Relaxed structures: WMoN2

A uniaxial stress strained WMoN2 along [010]. Positive strain is tensile. Indices refer to the conventional cell of the ordered crystal (Pmma). On the hexagonal axes of the simpler crystal in which Mo and W aren't told apart, [010] is of the type <11-20>. The atoms and the rest of the lattice relaxed, so that the only stress is the imposed one.

WMoN2 (Pmma), unstable to distortion according to a learned potential, relaxed in r2SCAN (VASP):
{"group": "Pmma", "cell": {"a": 5.735, "b": 2.847, "c": 4.931}, "sites": [["Mo", "2d", 0, 0.5, 0.5], ["N", "2e", 0.25, 0, 0.3286], ["N", "2f", 0.25, 0.5, 0.8379], ["W", "2a", 0, 0, 0]]}

WMoN2 (Pmma), +1% uniaxial strain along [010], relaxed in r2SCAN (VASP):
{"group": "Pmma", "cell": {"a": 5.721, "b": 2.876, "c": 4.919}, "sites": [["Mo", "2d", 0, 0.5, 0.5], ["N", "2e", 0.25, 0, 0.3301], ["N", "2f", 0.25, 0.5, 0.8396], ["W", "2a", 0, 0, 0]]}

WMoN2 (Pmma), +1% uniaxial strain along [010], relaxed in PBE (VASP):
{"group": "Pmma", "cell": {"a": 5.73, "b": 2.888, "c": 4.938}, "sites": [["Mo", "2d", 0, 0.5, 0.5], ["N", "2e", 0.25, 0, 0.3306], ["N", "2f", 0.25, 0.5, 0.8392], ["W", "2a", 0, 0, 0]]}

WMoN2 (Pmma), +2% uniaxial strain along [010], relaxed in r2SCAN (VASP):
{"group": "Pmma", "cell": {"a": 5.706, "b": 2.904, "c": 4.907}, "sites": [["Mo", "2d", 0, 0.5, 0.5], ["N", "2e", 0.25, 0, 0.3316], ["N", "2f", 0.25, 0.5, 0.8413], ["W", "2a", 0, 0, 0]]}

WMoN2 (Pmma), +2% uniaxial strain along [010], relaxed in PBE (VASP):
{"group": "Pmma", "cell": {"a": 5.717, "b": 2.917, "c": 4.926}, "sites": [["Mo", "2d", 0, 0.5, 0.5], ["N", "2e", 0.25, 0, 0.332], ["N", "2f", 0.25, 0.5, 0.8409], ["W", "2a", 0, 0, 0]]}

WMoN2 (Pmma), +3% uniaxial strain along [010], relaxed in r2SCAN (VASP):
{"group": "Pmma", "cell": {"a": 5.693, "b": 2.933, "c": 4.894}, "sites": [["Mo", "2d", 0, 0.5, 0.5], ["N", "2e", 0.25, 0, 0.3331], ["N", "2f", 0.25, 0.5, 0.8431], ["W", "2a", 0, 0, 0]]}

WMoN2 (Pmma), +3% uniaxial strain along [010], relaxed in PBE (VASP):
{"group": "Pmma", "cell": {"a": 5.704, "b": 2.946, "c": 4.913}, "sites": [["Mo", "2d", 0, 0.5, 0.5], ["N", "2e", 0.25, 0, 0.3335], ["N", "2f", 0.25, 0.5, 0.8426], ["W", "2a", 0, 0, 0]]}

WMoN2 (Pmma), +3% uniaxial strain along [010], other dimensions held, relaxed in r2SCAN (VASP):
{"group": "Pmma", "cell": {"a": 5.735, "b": 2.933, "c": 4.931}, "sites": [["Mo", "2d", 0, 0.5, 0.5], ["N", "2e", 0.25, 0, 0.3317], ["N", "2f", 0.25, 0.5, 0.8422], ["W", "2a", 0, 0, 0]]}

WMoN2 (Pmma), +3% uniaxial strain along [010], other dimensions held, relaxed in PBE (VASP):
{"group": "Pmma", "cell": {"a": 5.744, "b": 2.946, "c": 4.95}, "sites": [["Mo", "2d", 0, 0.5, 0.5], ["N", "2e", 0.25, 0, 0.3321], ["N", "2f", 0.25, 0.5, 0.8418], ["W", "2a", 0, 0, 0]]}
